Relaxed structures: Ga4Al4Se7S

Biaxial strain was applied to Ga4Al4Se7S in the (0001) plane. Positive strain is tensile. Indices refer to the conventional cell of the ordered crystal (P3m1). The atoms and the rest of the lattice relaxed, so that the only stress is the imposed one.

Ga4Al4Se7S (P3m1), relaxed in rVV10 (our DFT code):
{"group": "P3m1", "cell": {"a": 3.803, "c": 32.268}, "sites": [["Al", "1a", 0, 0, 0.0385], ["Al", "1a", 0, 0, 0.5421], ["Al", "1a", 0, 0, 0.9584], ["Al", "1b", "1/3", "2/3", 0.2899], ["Ga", "1a", 0, 0, 0.4642], ["Ga", "1b", "1/3", "2/3", 0.212], ["Ga", "1c", "2/3", "1/3", 0.7151], ["Ga", "1c", "2/3", "1/3", 0.792], ["S", "1a", 0, 0, 0.8234], ["Se", "1a", 0, 0, 0.1746], ["Se", "1a", 0, 0, 0.3256], ["Se", "1a", 0, 0, 0.678], ["Se", "1b", "1/3", "2/3", 0.4268], ["Se", "1b", "1/3", "2/3", 0.5778], ["Se", "1c", "2/3", "1/3", 0.0744], ["Se", "1c", "2/3", "1/3", 0.9223]]}

Ga4Al4Se7S (P3m1), +1.5% biaxial strain in the (0001) plane, relaxed in HSE06+D3 (VASP):
{"group": "P3m1", "cell": {"a": 3.782, "c": 32.727}, "sites": [["Al", "1a", 0, 0, 0.0377], ["Al", "1a", 0, 0, 0.5411], ["Al", "1a", 0, 0, 0.9592], ["Al", "1b", "1/3", "2/3", 0.2891], ["Ga", "1a", 0, 0, 0.4648], ["Ga", "1b", "1/3", "2/3", 0.2129], ["Ga", "1c", "2/3", "1/3", 0.7159], ["Ga", "1c", "2/3", "1/3", 0.791], ["S", "1a", 0, 0, 0.8205], ["Se", "1a", 0, 0, 0.1777], ["Se", "1a", 0, 0, 0.3231], ["Se", "1a", 0, 0, 0.6809], ["Se", "1b", "1/3", "2/3", 0.4296], ["Se", "1b", "1/3", "2/3", 0.575], ["Se", "1c", "2/3", "1/3", 0.0718], ["Se", "1c", "2/3", "1/3", 0.9249]]}

Ga4Al4Se7S (P3m1), +1.5% biaxial strain in the (0001) plane, relaxed in rVV10 (our DFT code):
{"group": "P3m1", "cell": {"a": 3.86, "c": 31.961}, "sites": [["Al", "1a", 0, 0, 0.0389], ["Al", "1a", 0, 0, 0.5426], ["Al", "1a", 0, 0, 0.958], ["Al", "1b", "1/3", "2/3", 0.2902], ["Ga", "1a", 0, 0, 0.464], ["Ga", "1b", "1/3", "2/3", 0.2115], ["Ga", "1c", "2/3", "1/3", 0.7147], ["Ga", "1c", "2/3", "1/3", 0.7924], ["S", "1a", 0, 0, 0.8232], ["Se", "1a", 0, 0, 0.1745], ["Se", "1a", 0, 0, 0.3254], ["Se", "1a", 0, 0, 0.678], ["Se", "1b", "1/3", "2/3", 0.4269], ["Se", "1b", "1/3", "2/3", 0.5779], ["Se", "1c", "2/3", "1/3", 0.0743], ["Se", "1c", "2/3", "1/3", 0.9224]]}

Ga4Al4Se7S (P3m1), +1.5% biaxial strain in the (0001) plane, relaxed in r2SCAN+D3(BJ) (our DFT code):
{"group": "P3m1", "cell": {"a": 3.782, "c": 32.09}, "sites": [["Al", "1a", 0, 0, 0.0383], ["Al", "1a", 0, 0, 0.5418], ["Al", "1a", 0, 0, 0.9582], ["Al", "1b", "1/3", "2/3", 0.2898], ["Ga", "1a", 0, 0, 0.4644], ["Ga", "1b", "1/3", "2/3", 0.2124], ["Ga", "1c", "2/3", "1/3", 0.7155], ["Ga", "1c", "2/3", "1/3", 0.7914], ["S", "1a", 0, 0, 0.8215], ["Se", "1a", 0, 0, 0.1764], ["Se", "1a", 0, 0, 0.3244], ["Se", "1a", 0, 0, 0.6798], ["Se", "1b", "1/3", "2/3", 0.4285], ["Se", "1b", "1/3", "2/3", 0.5764], ["Se", "1c", "2/3", "1/3", 0.0731], ["Se", "1c", "2/3", "1/3", 0.9231]]}

Ga4Al4Se7S (P3m1), +3% biaxial strain in the (0001) plane, relaxed in HSE06+D3 (VASP):
{"group": "P3m1", "cell": {"a": 3.837, "c": 32.38}, "sites": [["Al", "1a", 0, 0, 0.0381], ["Al", "1a", 0, 0, 0.5417], ["Al", "1a", 0, 0, 0.9589], ["Al", "1b", "1/3", "2/3", 0.2895], ["Ga", "1a", 0, 0, 0.4646], ["Ga", "1b", "1/3", "2/3", 0.2125], ["Ga", "1c", "2/3", "1/3", 0.7153], ["Ga", "1c", "2/3", "1/3", 0.7912], ["S", "1a", 0, 0, 0.8201], ["Se", "1a", 0, 0, 0.1776], ["Se", "1a", 0, 0, 0.3229], ["Se", "1a", 0, 0, 0.6808], ["Se", "1b", "1/3", "2/3", 0.4298], ["Se", "1b", "1/3", "2/3", 0.5751], ["Se", "1c", "2/3", "1/3", 0.0717], ["Se", "1c", "2/3", "1/3", 0.9251]]}

Ga4Al4Se7S (P3m1), +3% biaxial strain in the (0001) plane, relaxed in rVV10 (our DFT code):
{"group": "P3m1", "cell": {"a": 3.917, "c": 31.639}, "sites": [["Al", "1a", 0, 0, 0.0393], ["Al", "1a", 0, 0, 0.5432], ["Al", "1a", 0, 0, 0.9577], ["Al", "1b", "1/3", "2/3", 0.2905], ["Ga", "1a", 0, 0, 0.4637], ["Ga", "1b", "1/3", "2/3", 0.211], ["Ga", "1c", "2/3", "1/3", 0.7142], ["Ga", "1c", "2/3", "1/3", 0.7929], ["S", "1a", 0, 0, 0.823], ["Se", "1a", 0, 0, 0.1744], ["Se", "1a", 0, 0, 0.3252], ["Se", "1a", 0, 0, 0.678], ["Se", "1b", "1/3", "2/3", 0.427], ["Se", "1b", "1/3", "2/3", 0.5779], ["Se", "1c", "2/3", "1/3", 0.0743], ["Se", "1c", "2/3", "1/3", 0.9226]]}

Ga4Al4Se7S (P3m1), +3% biaxial strain in the (0001) plane, relaxed in r2SCAN+D3(BJ) (our DFT code):
{"group": "P3m1", "cell": {"a": 3.838, "c": 31.793}, "sites": [["Al", "1a", 0, 0, 0.0386], ["Al", "1a", 0, 0, 0.5423], ["Al", "1a", 0, 0, 0.9579], ["Al", "1b", "1/3", "2/3", 0.2901], ["Ga", "1a", 0, 0, 0.4642], ["Ga", "1b", "1/3", "2/3", 0.212], ["Ga", "1c", "2/3", "1/3", 0.7151], ["Ga", "1c", "2/3", "1/3", 0.7918], ["S", "1a", 0, 0, 0.8213], ["Se", "1a", 0, 0, 0.1764], ["Se", "1a", 0, 0, 0.3241], ["Se", "1a", 0, 0, 0.68], ["Se", "1b", "1/3", "2/3", 0.4287], ["Se", "1b", "1/3", "2/3", 0.5763], ["Se", "1c", "2/3", "1/3", 0.0729], ["Se", "1c", "2/3", "1/3", 0.9233]]}

Ga4Al4Se7S (P3m1), +4.5% biaxial strain in the (0001) plane, relaxed in HSE06+D3 (VASP):
{"group": "P3m1", "cell": {"a": 3.893, "c": 32.152}, "sites": [["Al", "1a", 0, 0, 0.0383], ["Al", "1a", 0, 0, 0.5422], ["Al", "1a", 0, 0, 0.9585], ["Al", "1b", "1/3", "2/3", 0.2896], ["Ga", "1a", 0, 0, 0.4645], ["Ga", "1b", "1/3", "2/3", 0.212], ["Ga", "1c", "2/3", "1/3", 0.7153], ["Ga", "1c", "2/3", "1/3", 0.7918], ["S", "1a", 0, 0, 0.82], ["Se", "1a", 0, 0, 0.1777], ["Se", "1a", 0, 0, 0.3224], ["Se", "1a", 0, 0, 0.6813], ["Se", "1b", "1/3", "2/3", 0.4302], ["Se", "1b", "1/3", "2/3", 0.5749], ["Se", "1c", "2/3", "1/3", 0.0713], ["Se", "1c", "2/3", "1/3", 0.9253]]}

Ga4Al4Se7S (P3m1), +4.5% biaxial strain in the (0001) plane, relaxed in rVV10 (our DFT code):
{"group": "P3m1", "cell": {"a": 3.974, "c": 31.264}, "sites": [["Al", "1a", 0, 0, 0.0399], ["Al", "1a", 0, 0, 0.5439], ["Al", "1a", 0, 0, 0.9574], ["Al", "1b", "1/3", "2/3", 0.2909], ["Ga", "1a", 0, 0, 0.4634], ["Ga", "1b", "1/3", "2/3", 0.2104], ["Ga", "1c", "2/3", "1/3", 0.7137], ["Ga", "1c", "2/3", "1/3", 0.7934], ["S", "1a", 0, 0, 0.8228], ["Se", "1a", 0, 0, 0.1741], ["Se", "1a", 0, 0, 0.325], ["Se", "1a", 0, 0, 0.6779], ["Se", "1b", "1/3", "2/3", 0.427], ["Se", "1b", "1/3", "2/3", 0.578], ["Se", "1c", "2/3", "1/3", 0.0744], ["Se", "1c", "2/3", "1/3", 0.9228]]}

Ga4Al4Se7S (P3m1), +4.5% biaxial strain in the (0001) plane, relaxed in r2SCAN+D3(BJ) (our DFT code):
{"group": "P3m1", "cell": {"a": 3.894, "c": 31.476}, "sites": [["Al", "1a", 0, 0, 0.0389], ["Al", "1a", 0, 0, 0.5429], ["Al", "1a", 0, 0, 0.9574], ["Al", "1b", "1/3", "2/3", 0.2904], ["Ga", "1a", 0, 0, 0.464], ["Ga", "1b", "1/3", "2/3", 0.2115], ["Ga", "1c", "2/3", "1/3", 0.7148], ["Ga", "1c", "2/3", "1/3", 0.7924], ["S", "1a", 0, 0, 0.8211], ["Se", "1a", 0, 0, 0.1764], ["Se", "1a", 0, 0, 0.3238], ["Se", "1a", 0, 0, 0.6801], ["Se", "1b", "1/3", "2/3", 0.4289], ["Se", "1b", "1/3", "2/3", 0.5763], ["Se", "1c", "2/3", "1/3", 0.0727], ["Se", "1c", "2/3", "1/3", 0.9234]]}

Ga4Al4Se7S (P3m1), +4.5% biaxial strain in the (0001) plane, other dimensions held, relaxed in HSE06+D3 (VASP):
{"group": "P3m1", "cell": {"a": 3.893, "c": 33.027}, "sites": [["Al", "1a", 0, 0, 0.0377], ["Al", "1a", 0, 0, 0.5407], ["Al", "1a", 0, 0, 0.9599], ["Al", "1b", "1/3", "2/3", 0.2883], ["Ga", "1a", 0, 0, 0.4649], ["Ga", "1b", "1/3", "2/3", 0.2126], ["Ga", "1c", "2/3", "1/3", 0.7165], ["Ga", "1c", "2/3", "1/3", 0.7911], ["S", "1a", 0, 0, 0.8188], ["Se", "1a", 0, 0, 0.1791], ["Se", "1a", 0, 0, 0.3204], ["Se", "1a", 0, 0, 0.6833], ["Se", "1b", "1/3", "2/3", 0.4314], ["Se", "1b", "1/3", "2/3", 0.5728], ["Se", "1c", "2/3", "1/3", 0.07], ["Se", "1c", "2/3", "1/3", 0.9274]]}

Ga4Al4Se7S (P3m1), +4.5% biaxial strain in the (0001) plane, other dimensions held, relaxed in rVV10 (our DFT code):
{"group": "P3m1", "cell": {"a": 3.974, "c": 32.267}, "sites": [["Al", "1a", 0, 0, 0.0387], ["Al", "1a", 0, 0, 0.5428], ["Al", "1a", 0, 0, 0.9583], ["Al", "1b", "1/3", "2/3", 0.2902], ["Ga", "1a", 0, 0, 0.4645], ["Ga", "1b", "1/3", "2/3", 0.2118], ["Ga", "1c", "2/3", "1/3", 0.7144], ["Ga", "1c", "2/3", "1/3", 0.792], ["S", "1a", 0, 0, 0.8209], ["Se", "1a", 0, 0, 0.1764], ["Se", "1a", 0, 0, 0.3236], ["Se", "1a", 0, 0, 0.6794], ["Se", "1b", "1/3", "2/3", 0.429], ["Se", "1b", "1/3", "2/3", 0.5762], ["Se", "1c", "2/3", "1/3", 0.0724], ["Se", "1c", "2/3", "1/3", 0.9244]]}

Ga4Al4Se7S (P3m1), +4.5% biaxial strain in the (0001) plane, other dimensions held, relaxed in r2SCAN+D3(BJ) (our DFT code):
{"group": "P3m1", "cell": {"a": 3.894, "c": 32.371}, "sites": [["Al", "1a", 0, 0, 0.0381], ["Al", "1a", 0, 0, "13/24"], ["Al", "1a", 0, 0, 0.9586], ["Al", "1b", "1/3", "2/3", 0.2893], ["Ga", "1a", 0, 0, 0.4647], ["Ga", "1b", "1/3", "2/3", 0.2124], ["Ga", "1c", "2/3", "1/3", 0.7158], ["Ga", "1c", "2/3", "1/3", 0.7915], ["S", "1a", 0, 0, 0.8197], ["Se", "1a", 0, 0, 0.1781], ["Se", "1a", 0, 0, 0.3221], ["Se", "1a", 0, 0, 0.6819], ["Se", "1b", "1/3", "2/3", 0.4304], ["Se", "1b", "1/3", "2/3", 0.5744], ["Se", "1c", "2/3", "1/3", 0.0711], ["Se", "1c", "2/3", "1/3", 0.9253]]}
